Relaxed structures: Pt2Ni2SiGe3

Biaxial strain was applied to Pt2Ni2SiGe3 in the (001) plane. Positive strain is tensile. Indices refer to the conventional cell of the ordered crystal (Pm). The atoms and the rest of the lattice relaxed, so that the only stress is the imposed one.

Pt2Ni2SiGe3 (Pm), -2% biaxial strain in the (001) plane, relaxed in PBEsol (VASP):
{"group": "Pm", "cell": {"a": 5.33, "b": 3.486, "c": 6.086, "beta": 90.48}, "sites": [["Ge", "1a", 0.6699, 0, 0.9115], ["Ge", "1b", 0.3346, 0.5, 0.088], ["Ge", "1b", 0.7923, 0.5, 0.4209], ["Ni", "1a", 0.5012, 0, 0.3174], ["Ni", "1b", 0.4873, 0.5, 0.6863], ["Pt", "1a", 0.0052, 0, 0.2012], ["Pt", "1b", 0.0059, 0.5, 0.7957], ["Si", "1a", 0.2038, 0, 0.5789]]}

Pt2Ni2SiGe3 (Pm), -1% biaxial strain in the (001) plane, relaxed in PBEsol (VASP):
{"group": "Pm", "cell": {"a": 5.385, "b": 3.521, "c": 6.012, "beta": 90.33}, "sites": [["Ge", "1a", 0.6703, 0, 0.9095], ["Ge", "1b", 0.3345, 0.5, 0.0902], ["Ge", "1b", 0.7928, 0.5, 0.4187], ["Ni", "1a", 0.5013, 0, 0.3183], ["Ni", "1b", 0.4867, 0.5, 0.6858], ["Pt", "1a", 0.0056, 0, 0.2002], ["Pt", "1b", 0.0064, 0.5, 0.7966], ["Si", "1a", 0.2025, 0, 0.5807]]}

Pt2Ni2SiGe3 (Pm), +1% biaxial strain in the (001) plane, relaxed in PBEsol (VASP):
{"group": "Pm", "cell": {"a": 5.493, "b": 3.592, "c": 5.87, "beta": 90.06}, "sites": [["Ge", "1a", 0.6712, 0, 0.9054], ["Ge", "1b", 0.3341, 0.5, 0.0947], ["Ge", "1b", 0.7933, 0.5, 0.4143], ["Ni", "1a", 0.5014, 0, 0.3202], ["Ni", "1b", 0.4858, 0.5, 0.6849], ["Pt", "1a", 0.0061, 0, 0.1986], ["Pt", "1b", 0.0077, 0.5, 0.7979], ["Si", "1a", 0.2004, 0, 0.5841]]}

Pt2Ni2SiGe3 (Pm), +2% biaxial strain in the (001) plane, relaxed in PBEsol (VASP):
{"group": "Pm", "cell": {"a": 5.548, "b": 3.628, "c": 5.802, "beta": 90.05}, "sites": [["Ge", "1a", 0.6716, 0, 0.0968], ["Ge", "1b", 0.3339, 0.5, 0.9029], ["Ge", "1b", 0.7935, 0.5, 0.5879], ["Ni", "1a", 0.5013, 0, 0.6788], ["Ni", "1b", 0.4854, 0.5, 0.3156], ["Pt", "1a", 0.0062, 0, 0.8021], ["Pt", "1b", 0.0087, 0.5, 0.2017], ["Si", "1a", 0.1994, 0, 0.4142]]}

Pt2Ni2SiGe3 (Pm), +2% biaxial strain in the (001) plane, other dimensions held, relaxed in PBEsol (VASP):
{"group": "Pm", "cell": {"a": 5.548, "b": 3.628, "c": 5.94, "beta": 90.19}, "sites": [["Ge", "1a", 0.6741, 0, 0.9058], ["Ge", "1b", 0.3313, 0.5, 0.0943], ["Ge", "1b", 0.7921, 0.5, 0.4143], ["Ni", "1a", 0.4989, 0, 0.3194], ["Ni", "1b", 0.4878, 0.5, 0.6861], ["Pt", "1a", 0.0046, 0, 0.2003], ["Pt", "1b", 0.0102, 0.5, 0.7959], ["Si", "1a", 0.2009, 0, 0.5838]]}
